Relaxed structures from a DFT study of interstitial P in GeSi (F-43m)

They can include metastable forms and reference structures, such as a clean host or a free molecule. Learned potentials proposed many of the starting structures, and made any amorphous part.

A periodic cell (Ge27PSi27, charge +1), relaxed in HSE06:
55
Lattice="-8.3202 0 8.3202 0 8.3202 8.3202 -8.3202 8.3202 0" pbc="T T T"
Ge -0.033 0.015 0.018
Ge -5.519 5.514 0.045
Ge -2.764 0.017 2.748
Ge -5.535 2.78 2.776
Ge -8.311 5.541 2.789
Ge -2.771 5.52 2.782
Ge -5.537 8.302 2.788
Ge -8.333 11.067 2.766
Si -4.155 4.156 4.176
Si -6.925 6.928 4.173
Si -9.698 9.689 4.179
Ge -11.085 11.082 5.549
Ge -5.51 0.187 5.596
Ge -8.32 2.777 5.565
Ge -11.049 5.51 5.582
Ge -5.543 5.531 5.555
Ge -0.161 5.492 5.595
Ge -8.312 8.301 5.559
Ge -2.784 8.308 5.561
Ge -5.525 11.054 5.573
Si -6.919 4.153 6.944
Si -4.159 6.919 6.938
Si -6.931 9.694 6.941
Si -9.686 6.925 6.952
Si -12.382 9.741 7.033
Si -9.75 12.397 7.036
Ge -8.314 5.519 8.326
Ge -5.537 8.309 8.31
Ge -13.868 11.08 8.335
Ge -2.781 11.084 8.319
Ge -11.089 13.863 8.329
Ge -11.04 8.283 8.378
Ge -8.289 11.049 8.371
Si -9.71 4.151 9.708
Si -12.469 6.925 9.731
Si -6.926 6.931 9.672
Si -15.239 9.689 9.722
Si -4.173 9.711 9.7
Si -12.378 12.396 9.673
Si -6.929 12.483 9.729
Si -9.699 15.244 9.723
Si -9.641 9.658 9.775
Ge -5.506 5.491 10.931
Ge -11.043 11.045 11.132
Ge -8.26 8.256 11.157
Si -9.743 6.93 12.492
Si -12.476 9.694 12.49
Si -6.941 9.76 12.477
Si -15.225 12.434 12.519
Si -9.686 12.479 12.493
Si -12.413 15.197 12.516
P -14.572 14.626 13.15
Si -9.719 9.711 15.248
Si -12.48 12.476 15.258
Si -15.23 15.2 15.32

A periodic cell (Ge27PSi27, net moment 1 μB), relaxed in HSE06:
55
Lattice="-8.3202 0 8.3202 0 8.3202 8.3202 -8.3202 8.3202 0" pbc="T T T"
Ge -0.14 0.026 0.159
Ge -2.756 0.176 2.776
Ge -5.549 2.812 2.779
Ge -8.32 5.564 2.794
Si -4.156 4.19 4.17
Si -6.925 6.958 4.17
Si -9.66 9.787 4.198
Ge -10.898 5.449 5.53
Ge -8.29 2.734 5.567
Ge -2.764 2.814 5.562
Ge -5.544 5.562 5.558
Ge -8.291 8.357 5.556
Ge -5.824 0.261 5.85
Si -6.915 4.158 6.935
Si -9.668 6.961 6.924
Si -4.155 6.956 6.941
Si -6.915 9.772 6.929
Si -9.699 12.527 6.947
Si -12.43 9.74 6.965
Ge -11.115 2.848 8.289
Ge -8.304 5.542 8.324
Ge -13.886 5.602 8.333
Ge -2.779 5.559 8.332
Ge -11.079 8.303 8.321
Ge -5.537 8.361 8.303
Ge -13.872 11.045 8.306
Ge -8.316 11.123 8.329
Si -12.452 12.387 9.609
Si -9.7 4.179 9.721
Si -12.479 6.958 9.725
Si -6.901 6.962 9.682
Si -15.272 9.731 9.744
Si -9.679 9.698 9.7
Si -4.18 9.787 9.676
Si -6.939 12.527 9.716
Si -9.801 15.267 9.812
Ge -5.504 5.446 10.906
Ge -11.084 5.566 11.105
Ge -13.861 8.344 11.109
Ge -8.299 8.301 11.098
Ge -11.066 11.077 11.082
Ge -16.591 11.169 11.141
Si -12.013 14.91 12.025
Si -9.708 6.962 12.499
Si -12.469 9.737 12.484
Si -6.947 9.739 12.454
Si -9.601 12.393 12.469
Si -15.191 12.592 12.503
P -13.563 14.845 13.56
Ge -8.313 5.604 13.9
Ge -11.094 8.346 13.881
Ge -13.842 11.143 13.86
Si -12.485 12.585 15.218
Si -9.722 9.732 15.286
Si -15.419 15.341 15.437

A periodic cell (Ge27PSi27, charge -1), relaxed in HSE06:
55
Lattice="-8.3202 0 8.3202 0 8.3202 8.3202 -8.3202 8.3202 0" pbc="T T T"
Ge -0.023 0.007 0.017
Ge -2.788 0.017 2.783
Ge -0.015 2.788 2.8
Ge -2.793 5.533 2.786
Ge -8.31 5.627 2.867
Si -4.192 4.173 4.185
Si -6.912 7.014 4.171
Si -9.731 9.727 4.18
Ge -5.577 0.001 5.576
Ge -2.785 2.795 5.576
Ge -11.106 5.583 5.567
Ge -5.568 5.582 5.56
Ge -8.331 8.346 5.566
Ge -5.652 11.058 5.647
Ge -8.339 13.831 5.585
Si -6.949 4.185 6.946
Si -9.717 6.955 6.932
Si -4.182 7.003 6.913
Si -12.495 9.721 6.951
Si -7.011 9.727 7.007
Si -9.752 12.509 6.999
Ge -8.336 5.567 8.336
Ge -2.852 5.638 8.297
Ge -11.145 8.264 8.307
Ge -5.572 8.338 8.333
Ge -2.809 11.104 8.319
Ge -5.588 13.823 8.344
Ge -13.864 11.101 8.357
Ge -8.375 11.08 8.374
Si -9.723 4.163 9.709
Si -12.519 6.902 9.714
Si -6.914 6.928 9.729
Si -9.673 9.517 9.682
Si -15.275 9.729 9.723
Si -4.184 9.727 9.724
Si -12.459 12.519 9.714
Si -9.722 15.265 9.724
Si -7.01 12.51 9.756
Ge -10.357 11.586 10.357
Ge -13.868 8.334 11.077
Ge -8.294 8.254 11.143
Ge -5.58 11.114 11.099
Ge -13.86 13.865 11.113
P -12.01 11.596 12.177
Si -9.715 6.897 12.51
Si -6.949 9.719 12.494
Si -15.251 12.476 12.513
Si -9.736 12.513 12.499
Si -12.499 15.29 12.5
Si -12.609 9.612 12.625
Ge -11.078 8.311 13.87
Ge -8.351 11.096 13.864
Si -12.515 12.48 15.235
Si -9.728 9.722 15.264
Si -15.279 15.246 15.283

A periodic cell (Ge27PSi27, charge -3), relaxed in HSE06:
55
Lattice="-8.3202 0 8.3202 0 8.3202 8.3202 -8.3202 8.3202 0" pbc="T T T"
Si -4.181 4.18 4.142
Si -6.96 6.976 4.147
Si -9.714 9.722 4.156
Ge -2.781 2.793 5.535
Ge -5.577 5.561 5.529
Ge -8.338 8.303 5.542
Ge -2.807 8.32 5.519
Ge -10.982 5.79 5.599
Ge -5.836 10.977 5.689
Si -6.972 4.174 6.902
Si -4.176 6.945 6.914
Si -12.478 9.723 6.932
Si -9.714 12.498 6.919
Si -9.653 7.02 6.994
Si -7.069 9.635 7.023
Ge -5.569 2.793 8.299
Ge -13.831 5.56 8.304
Ge -8.303 5.569 8.347
Ge -2.791 5.56 8.303
Ge -11.083 8.335 8.332
Ge -5.567 8.286 8.345
Ge -8.299 11.138 8.309
Si -9.591 9.682 9.585
Si -9.738 4.185 9.686
Si -12.499 7.023 9.708
Si -15.273 9.722 9.689
Si -4.172 9.74 9.682
Si -12.442 12.451 9.675
Si -6.917 12.503 9.665
Si -9.703 15.264 9.698
Si -6.86 6.865 9.784
Ge -11.036 10.914 10.824
Ge -8.337 2.795 11.078
Ge -11.119 5.578 11.068
Ge -8.291 8.298 11.076
Ge -2.79 8.338 11.069
Ge -13.872 8.392 11.132
Ge -5.562 11.11 11.07
Ge -8.322 13.837 11.091
Ge -13.784 13.778 11.184
Si -9.727 6.962 12.466
Si -6.948 9.745 12.47
Si -12.481 9.76 12.51
Si -15.288 12.453 12.53
Si -9.838 12.465 12.464
Si -12.458 15.299 12.506
P -11.874 11.751 13.115
Ge -8.341 5.573 13.844
Ge -8.367 11.125 13.81
Ge -5.565 8.344 13.858
Si -12.486 12.479 15.142
Si -9.753 9.741 15.216
Si -15.261 15.273 15.253
Ge -8.362 8.35 16.601
Ge -11.145 11.135 16.61

A periodic cell (Ge27PSi27, charge -2, net moment 1 μB), relaxed in HSE06:
55
Lattice="-8.3202 0 8.3202 0 8.3202 8.3202 -8.3202 8.3202 0" pbc="T T T"
Ge -5.599 8.359 2.805
Si -4.175 4.196 4.143
Si -7.007 6.937 4.147
Si -9.716 9.733 4.155
Ge -2.783 2.8 5.534
Ge -5.589 5.559 5.526
Ge -8.336 8.33 5.545
Ge -2.813 8.315 5.53
Ge -5.539 0.021 5.554
Ge -10.965 5.742 5.62
Ge -5.822 11.024 5.702
Si -6.989 4.18 6.899
Si -4.184 6.935 6.916
Si -12.474 9.743 6.944
Si -9.707 12.506 6.913
Si -9.665 7.055 7.012
Si -7.032 9.638 7.042
Ge -5.592 2.8 8.287
Ge -13.804 5.583 8.313
Ge -8.306 5.582 8.343
Ge -2.792 5.551 8.294
Ge -8.266 11.166 8.298
Ge -5.549 8.281 8.358
Ge -11.065 8.396 8.366
Si -9.519 9.716 9.616
Si -9.744 4.196 9.675
Si -12.476 7.045 9.722
Si -15.283 9.737 9.696
Si -4.164 9.738 9.688
Si -12.458 12.45 9.653
Si -6.897 12.535 9.683
Si -9.724 15.269 9.683
Si -6.851 6.863 9.785
Ge -11.174 10.783 10.757
Ge -8.353 2.807 11.075
Ge -11.109 5.589 11.074
Ge -8.266 8.293 11.09
Ge -2.783 8.339 11.079
Ge -5.553 11.112 11.079
Ge -8.372 13.824 11.065
Ge -13.774 13.775 11.179
Si -9.723 6.976 12.469
Si -12.545 9.715 12.537
Si -6.924 9.73 12.48
Si -9.824 12.421 12.471
Si -15.294 12.47 12.518
Si -12.445 15.287 12.514
P -11.91 11.742 12.975
Ge -8.337 5.588 13.846
Ge -8.356 11.097 13.822
Si -12.463 12.481 15.135
Si -9.744 9.722 15.22
Si -15.25 15.274 15.259
Ge -8.349 8.345 16.613
Ge -11.13 11.122 16.6

A periodic cell (Ge27PSi27, charge +1), relaxed in DD-RSH-CAM:
55
Lattice="-8.3202 0 8.3202 0 8.3202 8.3202 -8.3202 8.3202 0" pbc="T T T"
Ge -0.035 0.016 0.018
Ge -5.522 5.516 0.04
Ge -5.536 2.779 2.771
Ge -8.31 5.544 2.787
Ge -2.771 5.519 2.779
Ge -5.538 8.301 2.785
Ge -8.328 11.072 2.771
Si -4.158 4.155 4.173
Si -6.927 6.931 4.173
Si -9.698 9.687 4.175
Ge -11.085 11.084 5.543
Ge -5.503 0.193 5.605
Ge -8.323 2.776 5.566
Ge -11.049 5.505 5.582
Ge -5.545 5.532 5.552
Ge -0.17 5.489 5.596
Ge -8.314 8.303 5.56
Ge -2.785 8.308 5.559
Ge -5.525 11.051 5.57
Si -6.921 4.154 6.942
Si -4.162 6.921 6.935
Si -6.931 9.695 6.939
Si -9.687 6.923 6.95
Si -12.37 9.746 7.044
Si -9.754 12.39 7.046
Ge -8.317 5.517 8.327
Ge -5.539 8.31 8.308
Ge -13.872 11.082 8.335
Ge -2.782 11.086 8.316
Ge -11.092 13.869 8.329
Ge -11.032 8.282 8.386
Ge -8.285 11.046 8.376
Si -9.709 4.147 9.709
Si -12.469 6.924 9.728
Si -6.925 6.929 9.669
Si -15.242 9.687 9.723
Si -4.174 9.71 9.696
Si -12.368 12.386 9.67
Si -6.929 12.487 9.728
Si -9.7 15.247 9.726
Si -9.632 9.656 9.787
Ge -5.501 5.487 10.923
Ge -2.769 8.337 11.068
Ge -11.04 11.041 11.139
Ge -8.25 8.251 11.164
Si -9.743 6.93 12.49
Si -12.479 9.69 12.489
Si -6.937 9.763 12.481
Si -15.221 12.444 12.523
Si -9.683 12.481 12.491
Si -12.418 15.197 12.519
P -14.578 14.633 13.145
Si -9.721 9.709 15.248
Si -12.485 12.475 15.256
Si -15.235 15.203 15.312

A periodic cell (Ge27PSi27, net moment 1 μB), relaxed in DD-RSH-CAM:
55
Lattice="-8.3202 0 8.3202 0 8.3202 8.3202 -8.3202 8.3202 0" pbc="T T T"
Ge -0.143 0.022 0.163
Ge -2.761 0.187 2.781
Ge -5.548 2.816 2.777
Ge -8.322 5.565 2.794
Si -4.156 4.192 4.17
Si -6.925 6.958 4.17
Si -9.656 9.791 4.201
Ge -10.9 5.451 5.534
Ge -8.287 2.73 5.566
Ge -2.763 2.818 5.561
Ge -5.545 5.562 5.559
Ge -8.29 8.357 5.556
Ge -5.818 0.258 5.844
Si -6.916 4.157 6.936
Si -9.667 6.963 6.925
Si -4.155 6.956 6.941
Si -6.915 9.773 6.929
Si -9.699 12.529 6.948
Si -12.423 9.738 6.962
Ge -11.115 2.848 8.286
Ge -8.305 5.541 8.325
Ge -13.885 5.602 8.332
Ge -2.779 5.559 8.334
Ge -11.079 8.301 8.324
Ge -5.537 8.36 8.302
Ge -13.872 11.04 8.302
Ge -8.316 11.123 8.329
Si -12.453 12.385 9.609
Si -9.7 4.177 9.721
Si -12.48 6.957 9.726
Si -6.903 6.964 9.682
Si -15.273 9.73 9.742
Si -9.679 9.7 9.7
Si -4.182 9.791 9.673
Si -6.94 12.529 9.715
Si -9.81 15.267 9.821
Ge -5.506 5.448 10.907
Ge -11.083 5.566 11.104
Ge -13.862 8.344 11.109
Ge -8.301 8.3 11.098
Ge -11.067 11.077 11.082
Ge -16.588 11.169 11.141
Si -12.011 14.911 12.024
Si -6.943 9.738 12.447
Si -9.709 6.962 12.499
Si -12.469 9.737 12.485
Si -9.601 12.392 12.469
Si -15.192 12.593 12.503
P -13.564 14.832 13.561
Ge -8.312 5.604 13.899
Ge -11.094 8.347 13.882
Ge -13.843 11.142 13.86
Si -12.486 12.585 15.218
Si -9.719 9.731 15.287
Si -15.418 15.34 15.436

A periodic cell (Ge27PSi27, charge -1), relaxed in DD-RSH-CAM:
55
Lattice="-8.3202 0 8.3202 0 8.3202 8.3202 -8.3202 8.3202 0" pbc="T T T"
Ge -2.787 0.017 2.782
Ge -0.016 2.788 2.8
Ge -2.794 5.531 2.786
Ge -8.311 5.626 2.868
Si -4.192 4.173 4.186
Si -6.909 7.016 4.169
Si -9.732 9.728 4.18
Ge -5.577 0.001 5.576
Ge -2.784 2.796 5.576
Ge -11.11 5.584 5.569
Ge -5.569 5.582 5.561
Ge -8.33 8.346 5.563
Ge -5.649 11.058 5.643
Ge -8.34 13.829 5.588
Si -6.95 4.185 6.947
Si -9.715 6.955 6.93
Si -4.181 7.006 6.91
Si -12.496 9.722 6.95
Si -7.01 9.728 7.007
Si -9.753 12.509 7.002
Ge -8.336 5.567 8.337
Ge -2.854 5.636 8.299
Ge -11.148 8.261 8.304
Ge -5.57 8.338 8.332
Ge -0.024 8.324 8.338
Ge -2.809 11.104 8.319
Ge -5.59 13.82 8.345
Ge -13.865 11.1 8.357
Ge -8.378 11.076 8.377
Si -9.723 4.163 9.708
Si -12.519 6.899 9.713
Si -6.912 6.927 9.728
Si -9.677 9.509 9.687
Si -15.278 9.73 9.721
Si -4.184 9.728 9.724
Si -12.463 12.519 9.717
Si -9.723 15.263 9.725
Si -7.013 12.509 9.756
Ge -10.353 11.589 10.356
Ge -13.865 8.336 11.072
Ge -8.29 8.251 11.146
Ge -5.58 11.115 11.099
Ge -13.862 13.865 11.117
P -12.013 11.61 12.18
Si -9.714 6.894 12.51
Si -6.947 9.721 12.495
Si -15.252 12.476 12.514
Si -9.736 12.515 12.504
Si -12.5 15.293 12.499
Si -12.6 9.618 12.615
Ge -11.073 8.313 13.866
Ge -8.35 11.095 13.866
Si -12.516 12.481 15.236
Si -9.727 9.722 15.266
Si -15.279 15.246 15.284

A periodic cell (Ge27PSi27, charge -3), relaxed in DD-RSH-CAM:
55
Lattice="-8.3202 0 8.3202 0 8.3202 8.3202 -8.3202 8.3202 0" pbc="T T T"
Si -4.18 4.182 4.143
Si -6.959 6.973 4.148
Si -9.715 9.725 4.155
Ge -5.565 0.025 5.54
Ge -2.782 2.793 5.534
Ge -5.578 5.558 5.529
Ge -8.339 8.302 5.538
Ge -2.806 8.32 5.521
Ge -10.983 5.788 5.596
Ge -5.834 10.984 5.684
Si -6.972 4.176 6.903
Si -4.178 6.944 6.912
Si -12.478 9.726 6.931
Si -9.716 12.5 6.916
Si -9.651 7.02 7
Si -7.065 9.631 7.025
Ge -5.572 2.789 8.298
Ge -13.832 5.561 8.308
Ge -2.791 5.56 8.303
Ge -11.087 8.337 8.333
Ge -5.564 8.28 8.348
Ge -8.299 11.142 8.306
Ge -8.299 5.568 8.351
Si -9.586 9.68 9.588
Si -9.738 4.188 9.687
Si -12.498 7.025 9.711
Si -15.274 9.721 9.688
Si -4.173 9.741 9.682
Si -12.448 12.455 9.672
Si -6.914 12.501 9.667
Si -9.704 15.264 9.698
Si -6.856 6.863 9.787
Ge -11.044 10.915 10.825
Ge -8.337 2.793 11.074
Ge -11.12 5.576 11.068
Ge -8.288 8.293 11.079
Ge -2.789 8.339 11.069
Ge -13.875 8.39 11.131
Ge -5.559 11.11 11.073
Ge -8.32 13.837 11.088
Ge -13.782 13.777 11.185
Si -9.729 6.962 12.464
Si -6.947 9.744 12.469
Si -12.483 9.756 12.51
Si -15.292 12.458 12.523
Si -9.832 12.465 12.461
Si -12.462 15.302 12.503
P -11.878 11.757 13.11
Ge -8.341 5.574 13.844
Ge -8.365 11.123 13.812
Si -12.485 12.483 15.147
Si -9.753 9.741 15.217
Si -15.261 15.273 15.253
Ge -8.363 8.348 16.602
Ge -11.143 11.134 16.612

A periodic cell (Ge27PSi27, charge -2, net moment 1 μB), relaxed in DD-RSH-CAM:
55
Lattice="-8.3202 0 8.3202 0 8.3202 8.3202 -8.3202 8.3202 0" pbc="T T T"
Ge -5.551 2.793 2.761
Ge -5.602 8.358 2.805
Si -4.174 4.198 4.144
Si -7.008 6.935 4.146
Si -9.717 9.736 4.154
Ge -2.784 2.8 5.534
Ge -5.59 5.558 5.525
Ge -8.336 8.329 5.541
Ge -2.812 8.313 5.532
Ge -5.54 0.02 5.556
Ge -10.963 5.738 5.616
Ge -5.823 11.03 5.7
Si -6.99 4.18 6.898
Si -4.185 6.933 6.914
Si -12.475 9.745 6.943
Si -9.708 12.508 6.911
Si -9.664 7.057 7.016
Si -7.03 9.632 7.044
Ge -5.594 2.799 8.287
Ge -13.801 5.585 8.315
Ge -8.304 5.582 8.345
Ge -2.791 5.551 8.294
Ge -8.264 11.171 8.296
Ge -5.546 8.275 8.361
Ge -11.067 8.401 8.369
Si -9.512 9.716 9.62
Si -9.745 4.198 9.675
Si -12.475 7.048 9.724
Si -15.283 9.737 9.694
Si -4.165 9.739 9.688
Si -12.461 12.453 9.652
Si -6.892 12.536 9.684
Si -9.725 15.27 9.683
Si -6.847 6.859 9.789
Ge -11.182 10.78 10.759
Ge -8.354 2.806 11.072
Ge -11.111 5.588 11.073
Ge -8.261 8.288 11.094
Ge -2.783 8.339 11.079
Ge -8.373 13.823 11.063
Ge -13.771 13.773 11.182
Si -9.726 6.976 12.467
Si -12.548 9.712 12.54
Si -6.922 9.731 12.48
Si -9.824 12.417 12.463
Si -15.298 12.473 12.513
Si -12.446 15.288 12.513
P -11.916 11.747 12.972
Ge -8.337 5.591 13.846
Ge -8.357 11.096 13.821
Si -12.462 12.483 15.138
Si -9.743 9.721 15.222
Si -15.249 15.273 15.26
Ge -8.348 8.343 16.613
Ge -11.128 11.121 16.601

A periodic cell (Ge27PSi27, net moment 1 μB), relaxed in HSE06:
55
Lattice="-8.3202 0 8.3202 0 8.3202 8.3202 -8.3202 8.3202 0" pbc="T T T"
Ge -8.161 5.674 2.731
Si -4.147 4.149 4.139
Si -6.844 7.01 4.139
Si -9.703 9.702 4.137
Ge -5.524 5.544 5.518
Ge -8.297 8.324 5.518
Ge -11.079 11.085 5.53
Ge -8.316 13.842 5.535
Ge -2.79 8.137 5.637
Ge -5.739 11.044 5.673
Si -6.923 4.177 6.895
Si -9.691 6.934 6.882
Si -12.473 9.704 6.906
Si -9.705 12.47 6.934
Si -4.176 6.843 7.023
Si -7.036 9.677 7.042
Ge -5.54 2.771 8.286
Ge -8.32 5.539 8.29
Ge -11.075 8.306 8.273
Ge -5.564 8.286 8.348
Ge -11.077 13.832 8.346
Ge -8.343 11.102 8.365
Si -9.719 4.14 9.65
Si -12.451 6.904 9.634
Si -15.285 9.72 9.636
Si -6.948 6.901 9.729
Si -9.659 9.655 9.669
Si -4.151 9.701 9.681
Si -12.487 12.482 9.687
Si -6.895 12.504 9.681
Si -9.675 15.27 9.679
Ge -10.767 11.342 10.832
Ge -13.872 8.298 10.942
Ge -11.095 5.515 11.05
Ge -8.333 2.762 11.055
Ge -8.32 8.296 11.121
Ge -2.76 8.31 11.062
Ge -5.53 11.089 11.06
Ge -13.856 13.835 11.105
Si -9.521 12.651 12.392
Si -9.727 6.888 12.461
Si -6.904 9.711 12.453
Si -15.266 12.447 12.461
Si -12.466 15.259 12.455
Si -12.931 9.275 12.831
P -11.415 10.812 12.904
Ge -8.292 11.116 13.798
Ge -11.056 13.864 13.797
Ge -13.86 16.623 13.846
Si -9.735 9.729 15.149
Si -12.46 12.441 15.142
Si -15.242 15.24 15.23
Ge -8.347 8.325 16.55
Ge -11.111 11.071 16.58
Ge -13.834 13.823 16.572

A periodic cell (Ge27PSi27, atomic moments summing to 0.5 μB), relaxed in r2SCAN:
55
Lattice="-8.3202 0 8.3202 0 8.3202 8.3202 -8.3202 8.3202 0" pbc="T T T"
Ge -8.164 5.675 2.726
Si -4.152 4.15 4.139
Si -6.847 7.007 4.136
Si -9.704 9.698 4.136
Ge -8.282 2.8 5.487
Ge -5.529 5.546 5.519
Ge -8.303 8.317 5.518
Ge -11.08 11.083 5.526
Ge -8.318 13.842 5.534
Ge -2.794 8.142 5.636
Ge -5.745 11.043 5.682
Si -6.914 4.175 6.903
Si -9.698 6.936 6.889
Si -12.473 9.702 6.901
Si -9.707 12.468 6.932
Si -4.185 6.847 7.023
Si -7.041 9.672 7.046
Ge -5.534 2.764 8.288
Ge -8.319 5.54 8.285
Ge -11.081 8.311 8.276
Ge -11.083 13.832 8.339
Ge -5.571 8.283 8.354
Ge -8.353 11.096 8.368
Si -9.717 4.144 9.649
Si -12.449 6.909 9.643
Si -15.283 9.722 9.637
Si -6.939 6.886 9.733
Si -9.656 9.644 9.679
Si -4.148 9.701 9.674
Si -12.484 12.475 9.687
Si -6.896 12.505 9.678
Si -9.672 15.268 9.666
Ge -10.756 11.338 10.824
Ge -8.34 2.758 11.05
Ge -13.87 8.306 10.951
Ge -11.094 5.513 11.051
Ge -8.31 8.284 11.123
Ge -2.755 8.309 11.051
Ge -5.528 11.087 11.055
Ge -13.849 13.823 11.115
Si -9.515 12.647 12.396
Si -9.73 6.89 12.463
Si -6.904 9.714 12.454
Si -15.274 12.44 12.462
Si -12.458 15.26 12.45
Si -12.919 9.301 12.829
P -11.424 10.837 12.906
Ge -11.053 13.866 13.797
Ge -13.859 16.62 13.841
Si -9.737 9.732 15.143
Si -12.459 12.441 15.144
Si -15.247 15.244 15.231
Ge -8.35 8.334 16.546
Ge -11.105 11.074 16.579
Ge -13.833 13.83 16.572
